Crystal record: HfNb2TaC4 (R3m)

This crystal was derived from HfNb2VC4 (R3m) by replacing V by Ta.

How was it computed?
The geometry is from r2SCAN (VASP, 520 eV cutoff) under symmetry constraints. Values from PBEsol (Quantum ESPRESSO) and the machine-learned potential PET-OMat-S follow a separate relaxation.

Computing times, on virtual CPUs of a shared Intel Xeon server
Method | k-points | One run
r2SCAN (VASP) | 13×13×13 | not given
PBEsol (Quantum ESPRESSO) | 13×13×13 | 5 min on 8 CPUs
LAK (VASP) | 13×13×13 | not given
PET-OMat-S | n/a | under 1 s on 1 CPU
One run is the wall time to compute the 8-atom cell from scratch, at fixed geometry with those k-points, plus any analysis of its bands, orbitals and charges, which differs between methods.

The formation energy's elemental references include diamond-cubic C. The density of states is a broadened average over interpolated bands, and can be 20% or more from the value at the Fermi level itself.

What does the calculation predict?
Property | Method and value
Formation energy (eV/atom) | r2SCAN gives −0.848, PBEsol gives −0.762, PET-OMat-S gives −0.695
Volume per atom (Å³) | r2SCAN gives 11.49, PBEsol gives 11.26, PET-OMat-S gives 11.62
Bulk modulus (GPa) | PET-OMat-S gives 275
Density of states at E_F (states/eV per atom) | r2SCAN gives 0.29, PBEsol gives 0.30

It has no band gap in r2SCAN.

What is known of its stability?
At 0 K, PET-OMat-S finds no imaginary vibration in a supercell of 32 atoms.

Where are the atoms?
The crystal is trigonal (R3m). Its primitive cell in POSCAR format:
HfNb2TaC4
1.0
-3.1912 0 0
1.5956 -2.7637 0
1.5956 0.9212 10.4185
C Ta Nb Hf
4 1 2 1
Direct
0.7488 0.8744 0.6232
0.247 0.6235 0.8705
0.7542 0.3771 0.1314
0.2499 0.1249 0.3748
0.5029 0.7514 0.2543
0.0005 0.5002 0.5007
0.4971 0.2485 0.7456
0.9997 0.9998 0.9995